Relaxed structures: CsNaS

In CsNaS, every S atom was replaced by Se or Te. Each began in the structure of CsNaS, and the atoms and the lattice relaxed within its symmetry.

CsNaS (P-6m2), relaxed in r2SCAN (VASP):
{"group": "P-6m2", "cell": {"a": 4.689, "c": 5.104}, "sites": [["Cs", "1e", "2/3", "1/3", 0], ["Na", "1b", 0, 0, 0.5], ["S", "1d", "1/3", "2/3", 0.5]]}

CsNaS (P-6m2), relaxed in PBEsol (GPAW):
{"group": "P-6m2", "cell": {"a": 4.672, "c": 4.989}, "sites": [["Cs", "1e", "2/3", "1/3", 0], ["Na", "1b", 0, 0, 0.5], ["S", "1d", "1/3", "2/3", 0.5]]}

CsNaS (P-6m2), relaxed in MS-B86bl (VASP):
{"group": "P-6m2", "cell": {"a": 4.767, "c": 5.238}, "sites": [["Cs", "1e", "2/3", "1/3", 0], ["Na", "1b", 0, 0, 0.5], ["S", "1d", "1/3", "2/3", 0.5]]}

CsNaS (P-6m2), relaxed in r2SCAN+D3(BJ) (GPAW):
{"group": "P-6m2", "cell": {"a": 4.672, "c": 5.04}, "sites": [["Cs", "1e", "2/3", "1/3", 0], ["Na", "1b", 0, 0, 0.5], ["S", "1d", "1/3", "2/3", 0.5]]}

CsNaS (P-6m2), relaxed in vdW-DF-cx (SIESTA):
{"group": "P-6m2", "cell": {"a": 4.711, "c": 4.991}, "sites": [["Cs", "1e", "2/3", "1/3", 0], ["Na", "1b", 0, 0, 0.5], ["S", "1d", "1/3", "2/3", 0.5]]}

CsNaSe (P-6m2), relaxed in r2SCAN (VASP):
{"group": "P-6m2", "cell": {"a": 4.885, "c": 5.239}, "sites": [["Cs", "1e", "2/3", "1/3", 0], ["Na", "1b", 0, 0, 0.5], ["Se", "1d", "1/3", "2/3", 0.5]]}

CsNaSe (P-6m2), relaxed in PBEsol (GPAW):
{"group": "P-6m2", "cell": {"a": 4.862, "c": 5.113}, "sites": [["Cs", "1e", "2/3", "1/3", 0], ["Na", "1b", 0, 0, 0.5], ["Se", "1d", "1/3", "2/3", 0.5]]}

CsNaSe (P-6m2), relaxed in MS-B86bl (VASP):
{"group": "P-6m2", "cell": {"a": 4.977, "c": 5.389}, "sites": [["Cs", "1e", "2/3", "1/3", 0], ["Na", "1b", 0, 0, 0.5], ["Se", "1d", "1/3", "2/3", 0.5]]}

CsNaSe (P-6m2), relaxed in r2SCAN+D3(BJ) (GPAW):
{"group": "P-6m2", "cell": {"a": 4.863, "c": 5.168}, "sites": [["Cs", "1e", "2/3", "1/3", 0], ["Na", "1b", 0, 0, 0.5], ["Se", "1d", "1/3", "2/3", 0.5]]}

CsNaSe (P-6m2), relaxed in vdW-DF-cx (SIESTA):
{"group": "P-6m2", "cell": {"a": 4.9, "c": 5.124}, "sites": [["Cs", "1e", "2/3", "1/3", 0], ["Na", "1b", 0, 0, 0.5], ["Se", "1d", "1/3", "2/3", 0.5]]}

CsNaTe (P-6m2), relaxed in r2SCAN (VASP):
{"group": "P-6m2", "cell": {"a": 5.236, "c": 5.478}, "sites": [["Cs", "1e", "2/3", "1/3", 0], ["Na", "1b", 0, 0, 0.5], ["Te", "1d", "1/3", "2/3", 0.5]]}

CsNaTe (P-6m2), relaxed in PBEsol (GPAW):
{"group": "P-6m2", "cell": {"a": 5.199, "c": 5.312}, "sites": [["Cs", "1e", "2/3", "1/3", 0], ["Na", "1b", 0, 0, 0.5], ["Te", "1d", "1/3", "2/3", 0.5]]}

CsNaTe (P-6m2), relaxed in MS-B86bl (VASP):
{"group": "P-6m2", "cell": {"a": 5.331, "c": 5.623}, "sites": [["Cs", "1e", "2/3", "1/3", 0], ["Na", "1b", 0, 0, 0.5], ["Te", "1d", "1/3", "2/3", 0.5]]}

CsNaTe (P-6m2), relaxed in r2SCAN+D3(BJ) (GPAW):
{"group": "P-6m2", "cell": {"a": 5.213, "c": 5.383}, "sites": [["Cs", "1e", "2/3", "1/3", 0], ["Na", "1b", 0, 0, 0.5], ["Te", "1d", "1/3", "2/3", 0.5]]}

CsNaTe (P-6m2), relaxed in vdW-DF-cx (SIESTA):
{"group": "P-6m2", "cell": {"a": 5.235, "c": 5.321}, "sites": [["Cs", "1e", "2/3", "1/3", 0], ["Na", "1b", 0, 0, 0.5], ["Te", "1d", "1/3", "2/3", 0.5]]}

CsNaSe (P-6m2), held on the lattice of CsNaS, relaxed in r2SCAN (VASP):
{"group": "P-6m2", "cell": {"a": 4.689, "c": 5.104}, "sites": [["Cs", "1e", "2/3", "1/3", 0], ["Na", "1b", 0, 0, 0.5], ["Se", "1d", "1/3", "2/3", 0.5]]}

CsNaSe (P-6m2), held on the lattice of CsNaS, relaxed in PBEsol (GPAW):
{"group": "P-6m2", "cell": {"a": 4.672, "c": 4.989}, "sites": [["Cs", "1e", "2/3", "1/3", 0], ["Na", "1b", 0, 0, 0.5], ["Se", "1d", "1/3", "2/3", 0.5]]}

CsNaSe (P-6m2), held on the lattice of CsNaS, relaxed in MS-B86bl (VASP):
{"group": "P-6m2", "cell": {"a": 4.767, "c": 5.237}, "sites": [["Cs", "1e", "2/3", "1/3", 0], ["Na", "1b", 0, 0, 0.5], ["Se", "1d", "1/3", "2/3", 0.5]]}

CsNaSe (P-6m2), held on the lattice of CsNaS, relaxed in r2SCAN+D3(BJ) (GPAW):
{"group": "P-6m2", "cell": {"a": 4.672, "c": 5.04}, "sites": [["Cs", "1e", "2/3", "1/3", 0], ["Na", "1b", 0, 0, 0.5], ["Se", "1d", "1/3", "2/3", 0.5]]}

CsNaSe (P-6m2), held on the lattice of CsNaS, relaxed in vdW-DF-cx (SIESTA):
{"group": "P-6m2", "cell": {"a": 4.711, "c": 4.991}, "sites": [["Cs", "1e", "2/3", "1/3", 0], ["Na", "1b", 0, 0, 0.5], ["Se", "1d", "1/3", "2/3", 0.5]]}
